Relaxed structures: Al4Zr2C5

In Al4Zr2C5, one Al atom in 12 (site 2 of 2) was replaced by Li, Co or Cu. All runs used one cell of 33 atoms, in which the atoms and the lattice relaxed.

Al4Zr2C5 (C2/m), relaxed in r2SCAN+rVV10:
{"group": "C2/m", "cell": {"a": 5.782, "b": 3.338, "c": 13.789, "beta": 98.03}, "sites": [["Al", "4i", 0.089, 0.5, 0.7673], ["Al", "4i", 0.1891, 0.5, 0.0673], ["C", "2d", 0, 0.5, 0.5], ["C", "4i", 0.1363, 0.5, 0.909], ["C", "4i", 0.2338, 0, 0.7014], ["Zr", "4i", 0.1336, 0, 0.4007]]}

Al4Zr2C5 (C2/m), relaxed in HSEsol:
{"group": "C2/m", "cell": {"a": 5.753, "b": 3.321, "c": 13.705, "beta": 98.03}, "sites": [["Al", "4i", 0.089, 0.5, 0.7671], ["Al", "4i", 0.1891, 0.5, 0.0674], ["C", "2d", 0, 0.5, 0.5], ["C", "4i", 0.1362, 0.5, 0.9085], ["C", "4i", 0.2331, 0, 0.6993], ["Zr", "4i", 0.1335, 0, 0.4006]]}

Al4Zr2C5 (C2/m), relaxed in HSE06:
{"group": "C2/m", "cell": {"a": 5.776, "b": 3.335, "c": 13.771, "beta": 98.03}, "sites": [["Al", "4i", 0.0891, 0.5, 0.7674], ["Al", "4i", 0.1891, 0.5, 0.0673], ["C", "2d", 0, 0.5, 0.5], ["C", "4i", 0.1362, 0.5, 0.9086], ["C", "4i", 0.2332, 0, 0.6996], ["Zr", "4i", 0.1335, 0, 0.4004]]}

Li substituting for Al (site 2 of 2) in Al4Zr2C5 (C2/m), 1 in 12, relaxed in r2SCAN:
33
Lattice="-5.0298 2.904 0.0009 -0.0001 5.8077 0.0004 1.6783 -0.969 -13.6849" pbc="T T T"
Zr 1.668 -0.963 -13.659
Zr 0.01 1.939 -13.658
Zr -1.674 4.829 -13.658
C -1.675 0.967 -12.354
C -3.351 3.871 -12.363
C 0.002 3.87 -12.364
Zr -0.026 0.015 -10.917
Zr -1.675 2.871 -10.917
Zr -3.324 5.823 -10.917
C -3.427 1.978 -9.665
C 0.077 1.978 -9.666
C -1.675 4.752 -9.666
Li -1.674 0.966 -8.655
Al -3.352 3.871 -8.716
Al 0.002 3.871 -8.717
C -3.353 3.872 -6.755
C 0 3.872 -6.756
C -1.676 0.968 -6.621
Al -3.333 1.924 -6.442
Al -0.019 1.924 -6.443
Al -1.676 4.862 -6.442
Al -1.677 0.968 -4.572
Al -3.353 3.871 -4.58
Al 0 3.872 -4.581
C -3.364 1.942 -4.223
C 0.011 1.942 -4.225
C -1.676 4.827 -4.224
Al -3.355 1.937 -2.278
Al 0.001 1.937 -2.281
Al -1.677 4.838 -2.281
C -1.677 0.968 -1.396
C -3.353 3.871 -1.392
C 0.001 3.872 -1.392

Li substituting for Al (site 2 of 2) in Al4Zr2C5 (C2/m), 1 in 12, relaxed in PBEsol (doubtful: it relaxed to a cell whose proportions differ from the given one's by over 8%):
33
Lattice="-5.0121 2.8938 0.0007 -0.0001 5.7873 0.0004 1.6722 -0.9655 -13.6103" pbc="T T T"
Zr 1.663 -0.96 -13.576
Zr 0.01 1.932 -13.575
Zr -1.668 4.813 -13.575
C -1.669 0.964 -12.28
C -3.339 3.858 -12.287
C 0.002 3.857 -12.287
Zr -0.025 0.014 -10.871
Zr -1.669 2.862 -10.87
Zr -3.313 5.802 -10.87
C -3.404 1.966 -9.624
C 0.066 1.965 -9.625
C -1.669 4.747 -9.624
Al -3.34 3.857 -8.689
Al 0.002 3.857 -8.689
Li -1.668 0.963 -8.636
C -3.341 3.858 -6.726
C 0 3.858 -6.727
C -1.671 0.965 -6.6
Al -3.322 1.918 -6.426
Al -0.018 1.918 -6.427
Al -1.67 4.844 -6.426
Al -1.671 0.965 -4.541
Al -3.341 3.858 -4.549
Al 0 3.858 -4.549
C -3.351 1.935 -4.193
C 0.01 1.935 -4.195
C -1.671 4.811 -4.194
Al -3.343 1.93 -2.244
Al 0.001 1.93 -2.247
Al -1.671 4.821 -2.247
C -1.672 0.965 -1.364
C -3.342 3.857 -1.359
C 0.001 3.859 -1.359

Li substituting for Al (site 2 of 2) in Al4Zr2C5 (C2/m), 1 in 12, relaxed in r2SCAN+rVV10:
33
Lattice="-5.0233 2.9002 0.0008 -0.0001 5.8002 0.0004 1.6761 -0.9677 -13.6631" pbc="T T T"
Zr 1.666 -0.962 -13.636
Zr 0.01 1.936 -13.636
Zr -1.672 4.823 -13.636
C -1.673 0.966 -12.332
C -3.347 3.866 -12.341
C 0.002 3.865 -12.342
Zr -0.026 0.015 -10.9
Zr -1.673 2.867 -10.9
Zr -3.32 5.815 -10.9
C -3.42 1.975 -9.648
C 0.075 1.974 -9.648
C -1.673 4.748 -9.648
Al -3.347 3.866 -8.702
Al 0.002 3.866 -8.703
Li -1.672 0.965 -8.645
C -3.348 3.867 -6.744
C 0 3.867 -6.744
C -1.674 0.967 -6.614
Al -3.329 1.922 -6.435
Al -0.019 1.922 -6.436
Al -1.674 4.856 -6.435
Al -1.675 0.967 -4.563
Al -3.349 3.866 -4.574
Al 0 3.867 -4.574
C -3.359 1.939 -4.217
C 0.011 1.939 -4.219
C -1.674 4.821 -4.219
Al -3.351 1.934 -2.273
Al 0.001 1.934 -2.277
Al -1.675 4.832 -2.277
C -1.675 0.967 -1.393
C -3.349 3.866 -1.388
C 0.001 3.867 -1.389

Li substituting for Al (site 2 of 2) in Al4Zr2C5 (C2/m), 1 in 12, relaxed in HSEsol:
33
Lattice="-4.9972 2.8851 0.0008 0 5.7702 0.0004 1.6673 -0.9626 -13.5795" pbc="T T T"
Zr 1.658 -0.957 -13.55
Zr 0.01 1.926 -13.55
Zr -1.663 4.799 -13.549
C -1.664 0.961 -12.259
C -3.329 3.846 -12.265
C 0.002 3.845 -12.265
Zr -0.026 0.015 -10.837
Zr -1.664 2.853 -10.836
Zr -3.303 5.785 -10.836
C -3.399 1.962 -9.61
C 0.07 1.962 -9.61
C -1.664 4.728 -9.61
Al -3.33 3.846 -8.657
Al 0.002 3.846 -8.657
Li -1.663 0.96 -8.599
C -3.331 3.847 -6.708
C 0 3.847 -6.709
C -1.665 0.962 -6.582
Al -3.31 1.911 -6.401
Al -0.021 1.911 -6.402
Al -1.665 4.833 -6.401
Al -1.666 0.962 -4.542
Al -3.331 3.846 -4.546
Al 0.001 3.847 -4.547
C -3.342 1.929 -4.183
C 0.011 1.929 -4.185
C -1.665 4.796 -4.184
Al -3.333 1.924 -2.251
Al 0.002 1.925 -2.254
Al -1.666 4.807 -2.254
C -1.667 0.962 -1.359
C -3.332 3.846 -1.353
C 0.001 3.847 -1.354

Li substituting for Al (site 2 of 2) in Al4Zr2C5 (C2/m), 1 in 12, relaxed in HSE06:
33
Lattice="-5.0179 2.8971 0.0008 0 5.7941 0.0004 1.6743 -0.9667 -13.6486" pbc="T T T"
Zr 1.665 -0.961 -13.62
Zr 0.01 1.934 -13.62
Zr -1.67 4.818 -13.619
C -1.671 0.965 -12.322
C -3.343 3.862 -12.329
C 0.002 3.861 -12.33
Zr -0.026 0.015 -10.89
Zr -1.671 2.864 -10.89
Zr -3.316 5.809 -10.889
C -3.415 1.972 -9.656
C 0.073 1.971 -9.657
C -1.671 4.745 -9.657
Al -3.344 3.862 -8.698
Al 0.002 3.862 -8.699
Li -1.67 0.964 -8.636
C -3.345 3.862 -6.743
C 0.001 3.862 -6.743
C -1.672 0.965 -6.612
Al -3.323 1.919 -6.433
Al -0.021 1.919 -6.433
Al -1.672 4.853 -6.433
Al -1.673 0.966 -4.567
Al -3.345 3.862 -4.568
Al 0.001 3.863 -4.569
C -3.356 1.938 -4.204
C 0.011 1.938 -4.206
C -1.672 4.815 -4.205
Al -3.347 1.932 -2.266
Al 0.001 1.932 -2.269
Al -1.673 4.827 -2.269
C -1.674 0.966 -1.371
C -3.345 3.862 -1.365
C 0.001 3.863 -1.365

Co substituting for Al (site 2 of 2) in Al4Zr2C5 (C2/m), 1 in 12, spin-polarized, relaxed in r2SCAN:
33
Lattice="-5.0201 2.8984 0.0003 -0.0001 5.7966 0.0001 1.674 -0.9665 -13.5658" pbc="T T T"
Zr 1.672 -0.965 -13.544
Zr 0.002 1.932 -13.544
Zr -1.672 4.829 -13.544
C -1.673 0.966 -12.224
C -3.346 3.864 -12.219
C 0.001 3.864 -12.219
Zr -0.005 0.003 -10.83
Zr -1.673 2.892 -10.83
Zr -3.341 5.799 -10.83
C -3.349 1.934 -9.477
C 0.004 1.934 -9.477
C -1.673 4.827 -9.477
Co -1.673 0.966 -8.684
Al -3.346 3.864 -8.602
Al 0.001 3.864 -8.602
C -1.673 0.966 -6.758
C -3.346 3.864 -6.682
C 0 3.864 -6.682
Al -3.346 1.932 -6.385
Al 0.001 1.932 -6.386
Al -1.673 4.83 -6.385
Al -1.673 0.966 -4.495
Al -3.347 3.864 -4.544
Al 0 3.864 -4.544
C -3.345 1.931 -4.225
C -0.002 1.931 -4.226
C -1.673 4.833 -4.226
Al -3.348 1.933 -2.279
Al 0.001 1.933 -2.28
Al -1.673 4.829 -2.28
C -1.672 0.966 -1.398
C -3.347 3.865 -1.398
C -0.001 3.864 -1.398

Co substituting for Al (site 2 of 2) in Al4Zr2C5 (C2/m), 1 in 12, spin-polarized, relaxed in PBEsol (doubtful: it relaxed to a cell whose proportions differ from the given one's by over 8%):
33
Lattice="-4.9924 2.8824 0 0.0001 5.7649 0 1.6641 -0.9608 -13.4859" pbc="T T T"
Zr 1.657 -0.957 -13.456
Zr 0.005 1.923 -13.456
Zr -1.662 4.799 -13.456
C -1.664 0.961 -12.136
C -3.328 3.843 -12.147
C 0 3.843 -12.147
Zr -0.001 0.001 -10.794
Zr -1.664 2.881 -10.793
Zr -3.327 5.766 -10.793
C -3.283 1.896 -9.401
C -0.044 1.896 -9.401
C -1.664 4.855 -9.401
Co -1.664 0.961 -8.7
Al -3.328 3.843 -8.559
Al 0 3.843 -8.559
C -1.664 0.961 -6.878
C -3.328 3.843 -6.641
C 0 3.843 -6.641
Al -3.325 1.92 -6.348
Al -0.003 1.92 -6.348
Al -1.664 4.808 -6.348
Al -3.328 3.843 -4.505
Al 0 3.843 -4.505
Al -1.665 0.961 -4.325
C -3.326 1.92 -4.205
C -0.003 1.92 -4.206
C -1.664 4.808 -4.206
Al -3.342 1.929 -2.242
Al 0.014 1.929 -2.245
Al -1.664 4.788 -2.245
C -1.662 0.96 -1.405
C -3.328 3.845 -1.385
C -0.001 3.842 -1.385

Co substituting for Al (site 2 of 2) in Al4Zr2C5 (C2/m), 1 in 12, spin-polarized, relaxed in r2SCAN+rVV10:
33
Lattice="-5.013 2.8943 0.0003 -0.0001 5.7884 0.0002 1.6717 -0.9652 -13.5444" pbc="T T T"
Zr 1.669 -0.964 -13.522
Zr 0.002 1.929 -13.522
Zr -1.67 4.822 -13.522
C -1.67 0.964 -12.204
C -3.341 3.858 -12.199
C 0.001 3.859 -12.199
Zr -0.005 0.003 -10.814
Zr -1.67 2.888 -10.814
Zr -3.336 5.791 -10.814
C -3.342 1.93 -9.459
C 0.002 1.93 -9.46
C -1.67 4.822 -9.459
Co -1.671 0.965 -8.673
Al -3.341 3.859 -8.589
Al 0.001 3.858 -8.589
C -1.671 0.965 -6.751
C -3.342 3.859 -6.671
C 0 3.859 -6.671
Al -3.342 1.929 -6.377
Al 0 1.929 -6.378
Al -1.671 4.824 -6.377
Al -1.671 0.965 -4.486
Al -3.342 3.859 -4.536
Al 0 3.859 -4.537
C -3.34 1.928 -4.219
C -0.002 1.928 -4.22
C -1.671 4.826 -4.22
Al -3.343 1.93 -2.274
Al 0.001 1.93 -2.275
Al -1.671 4.822 -2.275
C -1.67 0.964 -1.396
C -3.342 3.86 -1.395
C -0.001 3.858 -1.395

Co substituting for Al (site 2 of 2) in Al4Zr2C5 (C2/m), 1 in 12, spin-polarized, relaxed in HSEsol:
33
Lattice="-4.9919 2.8821 0.0002 0 5.7642 0.0001 1.6645 -0.961 -13.4955" pbc="T T T"
Zr 1.661 -0.959 -13.474
Zr 0.003 1.923 -13.473
Zr -1.663 4.8 -13.473
C -1.663 0.96 -12.162
C -3.327 3.842 -12.165
C 0.001 3.842 -12.165
Zr -0.007 0.004 -10.772
Zr -1.663 2.873 -10.772
Zr -3.32 5.768 -10.772
C -3.354 1.936 -9.481
C 0.027 1.936 -9.482
C -1.663 4.773 -9.482
Co -1.663 0.96 -8.631
Al -3.327 3.842 -8.572
Al 0.001 3.843 -8.572
C -1.664 0.961 -6.675
C -3.328 3.843 -6.655
C 0 3.843 -6.655
Al -3.322 1.918 -6.352
Al -0.005 1.918 -6.352
Al -1.664 4.81 -6.352
Al -1.664 0.961 -4.51
Al -3.328 3.843 -4.516
Al 0 3.843 -4.516
C -3.328 1.922 -4.186
C 0.001 1.922 -4.186
C -1.664 4.803 -4.186
Al -3.328 1.921 -2.256
Al 0 1.921 -2.258
Al -1.664 4.804 -2.258
C -1.664 0.961 -1.356
C -3.328 3.842 -1.356
C 0 3.843 -1.356

Cu substituting for Al (site 2 of 2) in Al4Zr2C5 (C2/m), 1 in 12, relaxed in r2SCAN:
33
Lattice="-5.0244 2.9009 0.0001 0.0001 5.8019 0 1.675 -0.967 -13.6081" pbc="T T T"
Zr 1.666 -0.962 -13.582
Zr 0.009 1.938 -13.582
Zr -1.674 4.825 -13.582
C -1.674 0.967 -12.263
C -3.349 3.868 -12.273
C 0.001 3.868 -12.273
Zr -0.018 0.011 -10.852
Zr -1.674 2.879 -10.853
Zr -3.33 5.812 -10.853
C -3.401 1.964 -9.55
C 0.052 1.964 -9.551
C -1.674 4.775 -9.551
Cu -1.675 0.967 -8.703
Al -3.349 3.868 -8.64
Al 0 3.868 -8.64
C -1.675 0.967 -6.69
C -3.35 3.868 -6.707
C 0 3.868 -6.707
Al -3.343 1.93 -6.409
Al -0.006 1.93 -6.409
Al -1.675 4.842 -6.409
Al -1.676 0.967 -4.556
Al -3.35 3.868 -4.56
Al 0 3.868 -4.56
C -3.353 1.936 -4.222
C 0.003 1.936 -4.223
C -1.675 4.832 -4.223
Al -3.348 1.933 -2.276
Al -0.001 1.933 -2.28
Al -1.675 4.837 -2.28
C -1.675 0.967 -1.39
C -3.349 3.868 -1.39
C 0 3.868 -1.39

Cu substituting for Al (site 2 of 2) in Al4Zr2C5 (C2/m), 1 in 12, relaxed in PBEsol (doubtful: it relaxed to a cell whose proportions differ from the given one's by over 8%):
33
Lattice="-5.0069 2.8908 0 0.0001 5.7817 0 1.6689 -0.9635 -13.5303" pbc="T T T"
Zr 1.66 -0.959 -13.494
Zr 0.008 1.931 -13.494
Zr -1.668 4.809 -13.494
C -1.669 0.964 -12.188
C -3.338 3.854 -12.196
C 0 3.854 -12.196
Zr -0.016 0.009 -10.8
Zr -1.669 2.872 -10.8
Zr -3.322 5.791 -10.8
C -3.378 1.95 -9.505
C 0.04 1.95 -9.505
C -1.669 4.772 -9.506
Cu -1.669 0.964 -8.684
Al -3.338 3.854 -8.611
Al 0 3.854 -8.611
C -1.669 0.964 -6.675
C -3.338 3.854 -6.676
C 0 3.855 -6.676
Al -3.331 1.923 -6.39
Al -0.008 1.923 -6.39
Al -1.669 4.827 -6.39
Al -1.67 0.964 -4.525
Al -3.338 3.854 -4.526
Al 0 3.855 -4.526
C -3.34 1.929 -4.192
C 0.002 1.929 -4.194
C -1.669 4.816 -4.194
Al -3.336 1.926 -2.242
Al -0.002 1.926 -2.245
Al -1.669 4.82 -2.245
C -1.669 0.963 -1.36
C -3.338 3.855 -1.361
C 0 3.854 -1.361

Cu substituting for Al (site 2 of 2) in Al4Zr2C5 (C2/m), 1 in 12, relaxed in r2SCAN+rVV10:
33
Lattice="-5.0174 2.8968 0.0001 0.0001 5.7938 0.0001 1.6727 -0.9658 -13.5872" pbc="T T T"
Zr 1.663 -0.96 -13.561
Zr 0.009 1.935 -13.561
Zr -1.671 4.818 -13.561
C -3.344 3.862 -12.253
C 0.001 3.862 -12.253
C -1.672 0.965 -12.242
Zr -0.018 0.011 -10.836
Zr -1.672 2.875 -10.836
Zr -3.326 5.804 -10.836
C -3.395 1.96 -9.534
C 0.051 1.96 -9.534
C -1.672 4.77 -9.534
Cu -1.672 0.965 -8.692
Al -3.345 3.862 -8.627
Al 0 3.862 -8.627
C -1.673 0.966 -6.683
C -3.345 3.862 -6.696
C 0 3.863 -6.696
Al -3.339 1.928 -6.401
Al -0.006 1.928 -6.401
Al -1.672 4.835 -6.401
Al -3.345 3.862 -4.552
Al 0 3.863 -4.552
Al -1.673 0.966 -4.549
C -3.348 1.933 -4.216
C 0.003 1.933 -4.217
C -1.673 4.825 -4.217
Al -3.344 1.93 -2.272
Al -0.001 1.93 -2.276
Al -1.672 4.83 -2.276
C -1.672 0.965 -1.387
C -3.345 3.863 -1.387
C 0 3.862 -1.388

Cu substituting for Al (site 2 of 2) in Al4Zr2C5 (C2/m), 1 in 12, relaxed in HSEsol:
33
Lattice="-4.9927 2.8825 0.0004 0.0002 5.7653 0.0002 1.6651 -0.9613 -13.5102" pbc="T T T"
Zr 1.657 -0.957 -13.479
Zr 0.008 1.925 -13.479
Zr -1.663 4.796 -13.479
C -1.663 0.96 -12.18
C -3.327 3.843 -12.183
C 0.001 3.843 -12.183
Zr -0.019 0.011 -10.774
Zr -1.663 2.859 -10.774
Zr -3.307 5.776 -10.774
C -3.379 1.951 -9.509
C 0.053 1.951 -9.51
C -1.663 4.744 -9.51
Cu -1.663 0.96 -8.653
Al -3.328 3.843 -8.589
Al 0.001 3.843 -8.589
C -3.328 3.843 -6.664
C 0 3.843 -6.664
C -1.664 0.961 -6.64
Al -3.317 1.915 -6.373
Al -0.011 1.915 -6.373
Al -1.664 4.817 -6.373
Al -1.665 0.961 -4.527
Al -3.328 3.843 -4.527
Al 0 3.844 -4.527
C -3.332 1.924 -4.181
C 0.004 1.924 -4.182
C -1.664 4.8 -4.182
Al -0.001 1.921 -2.252
Al -1.664 4.806 -2.252
Al -3.328 1.921 -2.249
C -1.664 0.961 -1.352
C -3.328 3.844 -1.351
C 0 3.844 -1.351

Cu substituting for Al (site 2 of 2) in Al4Zr2C5 (C2/m), 1 in 12, relaxed in HSE06:
33
Lattice="-5.0143 2.895 0.0005 0.0001 5.7902 0.0002 1.6724 -0.9656 -13.5864" pbc="T T T"
Zr 1.664 -0.961 -13.557
Zr 0.009 1.933 -13.557
Zr -1.67 4.816 -13.556
C -1.67 0.964 -12.251
C -3.342 3.859 -12.255
C 0.001 3.859 -12.255
Zr -0.02 0.012 -10.835
Zr -1.67 2.87 -10.835
Zr -3.32 5.802 -10.835
C -3.4 1.963 -9.566
C 0.06 1.963 -9.566
C -1.67 4.757 -9.566
Cu -1.67 0.964 -8.689
Al -3.342 3.859 -8.636
Al 0.001 3.86 -8.636
C -1.672 0.965 -6.662
C -3.343 3.86 -6.702
C 0 3.86 -6.702
Al -3.332 1.924 -6.406
Al -0.01 1.924 -6.406
Al -1.671 4.837 -6.406
Al -1.672 0.965 -4.552
Al -3.343 3.86 -4.551
Al 0 3.86 -4.551
C -3.348 1.933 -4.203
C 0.005 1.933 -4.204
C -1.671 4.82 -4.204
Al -3.342 1.93 -2.264
Al -0.001 1.929 -2.267
Al -1.671 4.826 -2.267
C -1.671 0.965 -1.365
C -3.343 3.86 -1.363
C 0 3.86 -1.363
